AgInGeTe4 (I-4)

This crystal was modelled from AgInGeS4 (I-4) by replacing S by Te.

How was it computed?
We optimised the atoms and lattice with plane-wave PBEsol in our DFT code, keeping the symmetry. We then ran G0W0@PBEsol (VASP) on the result. For comparison we relaxed it with the machine-learned potential PET-OMat-S.

Computing times, on virtual CPUs of a shared AMD EPYC server
Method | k-points | One run
PBEsol (our DFT code) | 6×6×6 | 69 s on 1 CPU
r2SCAN (our DFT code) | 6×6×6 | 65 s on 1 CPU
MS-B86bl (VASP) | 6×6×6 | not given
HSE06 (our DFT code) | 3×3×3 | 87 s on 1 CPU
LC-ωPBE (our DFT code) | 3×3×3 | 3 min on 1 CPU
G0W0@PBEsol (VASP) | 3×3×3 | not given
evGW0@r2SCAN (VASP) | 2×2×2 | not given
RPA@r2SCAN (VASP) | n/a | not given
PET-OMat-S | n/a | under 1 s on 1 CPU
One run is the wall time to compute the 7-atom cell from scratch, at fixed geometry with those k-points, plus any analysis of its bands, orbitals and charges, which differs between methods. The RPA's time for a cell covers about twenty starts of its program, on the primitive cell and several k-meshes, which count as one run.

The G0W0@PBEsol k-mesh misses a band edge, which was reached by a step of 0.10 eV along the PBEsol bands. Spin-orbit coupling is left out of the properties listed below, though the crystal holds Te.

Where are the atoms?
data_AgInGeTe4
_symmetry_space_group_name_H-M 'I-4'
_symmetry_Int_Tables_number 82
_cell_length_a 6.299
_cell_length_b 6.299
_cell_length_c 11.562
_cell_angle_alpha 90
_cell_angle_beta 90
_cell_angle_gamma 90
loop_
_atom_site_label
_atom_site_fract_x
_atom_site_fract_y
_atom_site_fract_z
Te1 0.2373 0.2537 0.1427
Ge1 0.5 0 0.25
Ag1 0 0 0
In1 0 0 0.5

What is known of its stability?
At 0 K, PBEsol finds no imaginary vibration at the zone centre. The RPA's numerical error is about 5 meV per atom in a crystal with a clear gap and 15 in one without, or at times three times that, so it doesn't resolve smaller differences. In RPA@r2SCAN (VASP), at the PBEsol geometry and so with some strain energy, this crystal's formation energy from the elements is −0.198 eV/atom.

What does the calculation predict?
Band gap (eV): PBEsol gives 0.56, G0W0@PBEsol gives 1.17
Formation energy (eV/atom): PBEsol gives −0.112, PET-OMat-S gives −0.179
Volume per atom (Å³): PBEsol gives 32.77, PET-OMat-S gives 35.66
Bulk modulus (GPa): PBEsol gives 26, PET-OMat-S gives 21

In PBEsol the gap is direct; the valence edge is mainly Te p; the conduction edge is mainly Te p and Ge s. The self-consistent evGW0@r2SCAN in the program VASP gives a band gap of 1.30 eV. LC-ωPBE typically makes a semiconductor's gap 4.5 eV too wide. The hybrid LC-ωPBE in our DFT code disagrees on the band gap, giving 5.31 eV. Local-orbital PBEsol+D3 in the program SIESTA disagrees on the band gap, giving 0.21 eV.